Relaxed structures: In3Al2N5

In In3Al2N5, every Al atom was replaced by B, Sc or Ga. Each began in the structure of In3Al2N5, and the atoms and the lattice relaxed within its symmetry.

In3Al2N5 (C2/m), unstable to distortion according to a learned potential, relaxed in r2SCAN (VASP):
{"group": "C2/m", "cell": {"a": 10.481, "b": 3.106, "c": 7.713, "beta": 119.08}, "sites": [["Al", "4i", 0.2046, 0, 0.3134], ["In", "2c", 0, 0, 0.5], ["In", "4i", 0.0988, 0.5, 0.8997], ["N", "2a", 0, 0, 0], ["N", "4i", 0.1189, 0.5, 0.4027], ["N", "4i", 0.2088, 0, 0.7854]]}

In3Al2N5 (C2/m), unstable to distortion according to a learned potential, relaxed in PBEsol (VASP):
{"group": "C2/m", "cell": {"a": 10.467, "b": 3.107, "c": 7.705, "beta": 119.23}, "sites": [["Al", "4i", 0.2033, 0, 0.3114], ["In", "2c", 0, 0, 0.5], ["In", "4i", 0.0988, 0.5, 0.8988], ["N", "2a", 0, 0, 0], ["N", "4i", 0.1186, 0.5, 0.4024], ["N", "4i", 0.2093, 0, 0.7859]]}

In3B2N5 (C2/m), unstable to distortion according to a learned potential, relaxed in PBEsol (VASP):
{"group": "C2/m", "cell": {"a": 12.539, "b": 3.001, "c": 8.422, "beta": 131.88}, "sites": [["B", "4i", 0.1785, 0, 0.9614], ["In", "2c", 0, 0, 0.5], ["In", "4i", 0.1229, 0.5, 0.2679], ["N", "2a", 0, 0, 0], ["N", "4i", 0.1473, 0, 0.4819], ["N", "4i", 0.1602, 0.5, 0.8801]]}

In3Sc2N5 (C2/m), relaxed in PBEsol (VASP):
{"group": "C2/m", "cell": {"a": 10.646, "b": 3.255, "c": 7.944, "beta": 118.92}, "sites": [["In", "2c", 0, 0, 0.5], ["In", "4i", 0.099, 0.5, 0.8978], ["N", "2a", 0, 0, 0], ["N", "4i", 0.1087, 0.5, 0.4022], ["N", "4i", 0.2015, 0, 0.7961], ["Sc", "4i", 0.1999, 0, 0.3005]]}

In3Ga2N5 (C2/m), unstable to distortion according to a learned potential, relaxed in r2SCAN (VASP):
{"group": "C2/m", "cell": {"a": 10.584, "b": 3.165, "c": 7.807, "beta": 119.15}, "sites": [["Ga", "4i", 0.2039, 0, 0.3106], ["In", "2c", 0, 0, 0.5], ["In", "4i", 0.0988, 0.5, 0.9015], ["N", "2a", 0, 0, 0], ["N", "4i", 0.1137, 0.5, 0.4015], ["N", "4i", 0.205, 0, 0.7893]]}

In3Ga2N5 (C2/m), unstable to distortion according to a learned potential, relaxed in PBEsol (VASP):
{"group": "C2/m", "cell": {"a": 10.565, "b": 3.16, "c": 7.793, "beta": 119.21}, "sites": [["Ga", "4i", 0.2031, 0, 0.3097], ["In", "2c", 0, 0, 0.5], ["In", "4i", 0.0989, 0.5, 0.901], ["N", "2a", 0, 0, 0], ["N", "4i", 0.1138, 0.5, 0.4013], ["N", "4i", 0.2053, 0, 0.7892]]}

In3Ga2N5 (C2/m), held on the lattice of In3Al2N5, relaxed in r2SCAN (VASP):
{"group": "C2/m", "cell": {"a": 10.481, "b": 3.106, "c": 7.713, "beta": 119.08}, "sites": [["Ga", "4i", 0.2029, 0, 0.309], ["In", "2c", 0, 0, 0.5], ["In", "4i", 0.099, 0.5, 0.9007], ["N", "2a", 0, 0, 0], ["N", "4i", 0.1133, 0.5, 0.4012], ["N", "4i", 0.2059, 0, 0.7895]]}

In3Ga2N5 (C2/m), held on the lattice of In3Al2N5, relaxed in PBEsol (VASP):
{"group": "C2/m", "cell": {"a": 10.467, "b": 3.107, "c": 7.705, "beta": 119.24}, "sites": [["Ga", "4i", 0.2022, 0, 0.3083], ["In", "2c", 0, 0, 0.5], ["In", "4i", 0.0991, 0.5, 0.9003], ["N", "2a", 0, 0, 0], ["N", "4i", 0.1135, 0.5, 0.4011], ["N", "4i", 0.2062, 0, 0.7895]]}
